Relaxed structures: AgCl

Films of AgCl with (001) faces were cut to different thicknesses. Each has the bulk's composition, and bare surfaces. The in-plane lattice was held at the bulk's, and all atoms relaxed.

The (001) surface of AgCl (Fm-3m), 8.2 Å film, relaxed in PBEsol (Quantum ESPRESSO):
6
Lattice="3.8529 0 0 0 3.8529 0 0 0 18.4448" pbc="T T F"
Cl 0 0 6.434
Ag 1.926 1.926 6.557
Ag 0 0 9.222
Cl 1.926 1.926 9.222
Ag 1.926 1.926 11.888
Cl 0 0 12.01

The (001) surface of AgCl (Fm-3m), 13.6 Å film, relaxed in PBEsol (Quantum ESPRESSO):
10
Lattice="3.8529 0 0 0 3.8529 0 0 0 23.8896" pbc="T T F"
Cl 0 0 6.417
Ag 1.926 1.926 6.582
Ag 0 0 9.17
Cl 1.926 1.926 9.25
Cl 0 0 11.945
Ag 1.926 1.926 11.945
Cl 1.926 1.926 14.64
Ag 0 0 14.72
Ag 1.926 1.926 17.307
Cl 0 0 17.472
